Crystal record: PbAu2Se4 (I41/a)

PbAu2Se4 was modelled from SrAu2O4 (I41/a) by replacing O by Se, then replacing Sr by Pb.

We optimised the atoms and lattice with plane-wave LDA in Quantum ESPRESSO, keeping the symmetry. For comparison we relaxed it with the machine-learned potential MACE-MPA-0.

Computing times, on virtual CPUs of a shared server
Method | k-points | One run
LDA (Quantum ESPRESSO) | 4×4×4 | 2.2 min on 6 CPUs
revTPSS (VASP) | 4×4×4 | not given
MACE-MPA-0 | n/a | under 1 s on 1 CPU
One run is the wall time to compute the 14-atom cell from scratch, at fixed geometry with those k-points, plus any analysis of its bands, orbitals and charges, which differs between methods.

The crystal is tetragonal (I41/a). Its primitive cell in POSCAR format:
PbAu2Se4
1.0
-3.5909 3.5909 6.3521
3.5909 -3.5909 6.3521
3.5909 3.5909 -6.3521
Se Pb Au
8 2 4
Direct
0.061 0.4018 0.0674
0.7437 0.311 0.1593
0.1518 0.5844 0.8407
0.3344 0.9937 0.9326
0.689 0.8482 0.4326
0.0063 0.939 0.3407
0.4156 0.2563 0.5674
0.5982 0.6656 0.6593
0.75 0.25 0.5
0 0 0
0.375 0.625 0.75
0.375 0.125 0.75
0.875 0.625 0.25
0.375 0.625 0.25

Pb has 8 Se at 3.07 Å; Au has 4 Se at 2.46 to 2.48 Å.

Property | Method and value
Formation energy (eV/atom) | LDA gives −0.168, MACE-MPA-0 gives −0.169
Volume per atom (Å³) | LDA gives 23.40, MACE-MPA-0 gives 26.63
Bulk modulus (GPa) | MACE-MPA-0 gives 38

It has no band gap in LDA.

At 0 K, MACE-MPA-0 finds no imaginary vibration at the zone centre.